Relaxed structures: HfTiS4

Sheets with different numbers of (100) layers were taken from layered HfTiS4, stacked as in the bulk. Indices refer to the conventional cell of the ordered crystal (P2/m). On the hexagonal axes of the simpler crystal in which Ti and Hf aren't told apart, (100) is of the type {0001}. Each sheet stands free in vacuum, and its atoms and in-plane lattice relaxed.

A sheet of HfTiS4 (P2/m), 1 layer, relaxed in PBE+D3(BJ) (VASP):
6
Lattice="6.0572 0 0 0 3.5033 0 0 0 15.9169" pbc="T T F"
S 1.955 0 6.499
S 5.112 1.752 6.539
Ti 0 0 7.958
Hf 3.029 1.752 7.958
S 4.102 0 9.418
S 0.945 1.752 9.378

A sheet of HfTiS4 (P2/m), 2 layers, relaxed in PBE+D3(BJ) (VASP):
12
Lattice="6.047 0 0 0 3.4975 0 0 0 21.5537" pbc="T T F"
S 1.947 0 6.479
S 5.109 1.749 6.523
Hf 3.022 1.749 7.926
Ti 6.038 0 7.961
S 4.092 0 9.398
S 0.949 1.749 9.363
S 1.959 0 12.156
S 5.102 1.749 12.191
Ti 0.013 0 13.592
Hf 3.029 1.749 13.628
S 0.942 1.749 15.031
S 4.104 0 15.075
